Relaxed structures: Mg2HfGa5

One point defect at a time was put into Mg2HfGa5: Mg vacancy; Hf vacancy; Ga interstitial. The perfect cell has 32 atoms. Its lattice was held, and the atoms relaxed.

Mg2HfGa5 (P-1), relaxed in r2SCAN:
{"group": "P-1", "cell": {"a": 4.008, "b": 4.008, "c": 9.067, "alpha": 102.75, "beta": 102.75, "gamma": 90.03}, "sites": [["Ga", "1e", 0.5, 0.5, 0], ["Ga", "2i", 0.1247, 0.6258, 0.251], ["Ga", "2i", 0.3749, 0.8738, 0.749], ["Hf", "1a", 0, 0, 0], ["Mg", "2i", 0.248, 0.248, 0.496]]}

Mg2HfGa5 (P-1), relaxed in PBEsol:
{"group": "P-1", "cell": {"a": 3.994, "b": 3.994, "c": 9.051, "alpha": 102.71, "beta": 102.71, "gamma": 90.05}, "sites": [["Ga", "1e", 0.5, 0.5, 0], ["Ga", "2i", 0.1253, 0.6245, 0.2496], ["Ga", "2i", 0.3751, 0.8759, 0.7504], ["Hf", "1a", 0, 0, 0], ["Mg", "2i", 0.2484, 0.2485, 0.4969]]}

A neutral Mg vacancy in Mg2HfGa5 (P-1), 32-atom cell, relaxed in r2SCAN:
31
Lattice="8.016 -0.0023 0.0006 0.0023 -8.016 -0.0006 2.0039 -2.0052 -8.6139" pbc="T T T"
Hf 6.014 -2.009 -8.579
Ga 4.013 -8.021 -8.54
Ga 1.992 -8.006 -6.485
Ga 3.998 -6.001 -6.484
Ga 8.027 -6.02 -6.497
Ga 2.01 -4.019 -6.497
Ga 6.01 -4.029 -6.455
Ga 8.034 -2.005 -6.455
Ga 6.03 -8.002 -6.439
Ga 3.991 -2.022 -6.439
Mg 6.013 -2.007 -4.362
Mg 3.774 -7.781 -4.279
Mg 8.255 -7.781 -4.265
Mg 6.013 -6.014 -4.343
Mg 8.259 -4.253 -4.267
Mg 3.771 -4.247 -4.266
Mg 2.004 -2.005 -4.343
Ga 6.007 -8.032 -2.18
Ga 6.004 -3.992 -2.19
Ga 4.023 -1.998 -2.18
Ga 7.999 -1.997 -2.189
Ga 2.015 -8.015 -2.098
Ga 4.009 -6.022 -2.098
Ga 8.014 -6.02 -2.103
Ga 2.011 -4.005 -2.104
Ga 6.01 -6.017 -0.043
Hf 4.012 -4.006 -0.006
Hf 8.013 -4.007 -0.005
Ga 2.008 -2.001 -0.043
Ga 6.008 -2.002 -0.019
Hf 8.013 -0.005 -0.005

A neutral Mg vacancy in Mg2HfGa5 (P-1), 32-atom cell, relaxed in PBEsol:
31
Lattice="7.9888 -0.0037 0.0016 0.0037 -7.9888 -0.0016 1.9964 -1.9998 -8.6007" pbc="T T T"
Hf 5.993 -2.004 -8.561
Ga 4 -7.996 -8.534
Ga 1.986 -7.981 -6.495
Ga 3.985 -5.982 -6.495
Ga 8 -6 -6.505
Ga 2 -4.007 -6.506
Ga 6.008 -7.977 -6.434
Ga 5.992 -4.015 -6.449
Ga 3.978 -2.015 -6.433
Ga 8.005 -2.003 -6.448
Mg 3.741 -7.735 -4.283
Mg 8.248 -7.739 -4.268
Mg 5.994 -5.996 -4.326
Mg 3.741 -4.253 -4.27
Mg 8.249 -4.258 -4.269
Mg 1.998 -1.999 -4.326
Mg 5.99 -1.999 -4.342
Ga 5.987 -8.004 -2.166
Ga 5.984 -3.983 -2.177
Ga 4.007 -1.991 -2.165
Ga 7.975 -1.992 -2.176
Ga 2.011 -7.988 -2.081
Ga 3.996 -6.003 -2.081
Ga 7.99 -6.003 -2.088
Ga 2.006 -3.993 -2.089
Ga 5.99 -5.999 -0.032
Hf 3.999 -3.993 -0.005
Hf 7.986 -3.994 -0.012
Ga 2.002 -1.994 -0.032
Ga 5.988 -1.995 -0.024
Hf 7.986 -0.007 -0.003

A neutral Hf vacancy in Mg2HfGa5 (P-1), 32-atom cell, relaxed in r2SCAN:
{"group": "P-1", "cell": {"a": 8.016, "b": 8.016, "c": 9.068, "alpha": 77.23, "beta": 77.22, "gamma": 89.97}, "sites": [["Ga", "2i", 0.0599, 0.3061, 0.7583], ["Ga", "2i", 0.0602, 0.8156, 0.7558], ["Ga", "2i", 0.1844, 0.9398, 0.2442], ["Ga", "2i", 0.1896, 0.4369, 0.2499], ["Ga", "2i", 0.2385, 0.2385, 0.9995], ["Ga", "2i", 0.2389, 0.7611, 0], ["Ga", "2i", 0.3062, 0.0599, 0.7583], ["Ga", "2i", 0.3138, 0.5627, 0.7517], ["Ga", "2i", 0.4369, 0.1896, 0.2499], ["Ga", "2i", 0.4373, 0.6862, 0.2483], ["Hf", "1c", 0, 0.5, 0], ["Hf", "1d", 0.5, 0, 0], ["Hf", "1e", 0.5, 0.5, 0], ["Mg", "2i", 0.122, 0.122, 0.511], ["Mg", "2i", 0.1233, 0.6237, 0.5067], ["Mg", "2i", 0.3748, 0.3747, 0.5006], ["Mg", "2i", 0.3763, 0.8767, 0.4933]]}

A neutral Hf vacancy in Mg2HfGa5 (P-1), 32-atom cell, relaxed in PBEsol:
{"group": "P-1", "cell": {"a": 7.989, "b": 7.989, "c": 9.053, "alpha": 77.27, "beta": 77.22, "gamma": 89.95}, "sites": [["Ga", "2i", 0.0596, 0.3063, 0.759], ["Ga", "2i", 0.0599, 0.8149, 0.7567], ["Ga", "2i", 0.1851, 0.9401, 0.2434], ["Ga", "2i", 0.1896, 0.4374, 0.2484], ["Ga", "2i", 0.239, 0.239, 0.9994], ["Ga", "2i", 0.2392, 0.7607, 0], ["Ga", "2i", 0.3063, 0.0595, 0.759], ["Ga", "2i", 0.3133, 0.5623, 0.7533], ["Ga", "2i", 0.4373, 0.1897, 0.2484], ["Ga", "2i", 0.4377, 0.6868, 0.2467], ["Hf", "1c", 0, 0.5, 0], ["Hf", "1d", 0.5, 0, 0], ["Hf", "1e", 0.5, 0.5, 0], ["Mg", "2i", 0.1224, 0.1225, 0.5096], ["Mg", "2i", 0.1238, 0.624, 0.505], ["Mg", "2i", 0.3747, 0.3746, 0.5015], ["Mg", "2i", 0.3759, 0.8763, 0.495]]}

A neutral Ga interstitial in Mg2HfGa5 (P-1), 32-atom cell, relaxed in r2SCAN:
{"group": "P-1", "cell": {"a": 8.016, "b": 8.016, "c": 9.068, "alpha": 77.23, "beta": 77.22, "gamma": 89.97}, "sites": [["Ga", "1b", 0, 0, 0.5], ["Ga", "1f", 0.5, 0, 0.5], ["Ga", "1h", 0.5, 0.5, 0.5], ["Ga", "2i", 0.0343, 0.5343, 0.3609], ["Ga", "2i", 0.0598, 0.2804, 0.2389], ["Ga", "2i", 0.0667, 0.8501, 0.2373], ["Ga", "2i", 0.1947, 0.9361, 0.746], ["Ga", "2i", 0.2196, 0.4403, 0.7611], ["Ga", "2i", 0.317, 0.0628, 0.2506], ["Ga", "2i", 0.3501, 0.5667, 0.2373], ["Ga", "2i", 0.4361, 0.6947, 0.746], ["Ga", "2i", 0.4372, 0.183, 0.7494], ["Hf", "2i", 0.2424, 0.2576, 0.5], ["Hf", "2i", 0.2446, 0.7446, 0.496], ["Mg", "2i", 0.1251, 0.6251, 0.0059], ["Mg", "2i", 0.1309, 0.1277, 0.9836], ["Mg", "2i", 0.3723, 0.3691, 0.0164], ["Mg", "2i", 0.377, 0.877, 0.9975]]}

A neutral Ga interstitial in Mg2HfGa5 (P-1), 32-atom cell, relaxed in PBEsol:
{"group": "P-1", "cell": {"a": 7.989, "b": 7.989, "c": 9.053, "alpha": 77.27, "beta": 77.22, "gamma": 89.95}, "sites": [["Ga", "1b", 0, 0, 0.5], ["Ga", "1f", 0.5, 0, 0.5], ["Ga", "1h", 0.5, 0.5, 0.5], ["Ga", "2i", 0.0342, 0.5342, 0.361], ["Ga", "2i", 0.0594, 0.2797, 0.2394], ["Ga", "2i", 0.0668, 0.8507, 0.2377], ["Ga", "2i", 0.1959, 0.9369, 0.7438], ["Ga", "2i", 0.2202, 0.4407, 0.7606], ["Ga", "2i", 0.3174, 0.0626, 0.2526], ["Ga", "2i", 0.3508, 0.5668, 0.2377], ["Ga", "2i", 0.4368, 0.696, 0.7438], ["Ga", "2i", 0.4373, 0.1827, 0.7474], ["Hf", "2i", 0.2411, 0.2589, 0.5], ["Hf", "2i", 0.2435, 0.7435, 0.4955], ["Mg", "2i", 0.1251, 0.625, 0.0057], ["Mg", "2i", 0.131, 0.1281, 0.9828], ["Mg", "2i", 0.372, 0.3688, 0.0172], ["Mg", "2i", 0.377, 0.8771, 0.9969]]}
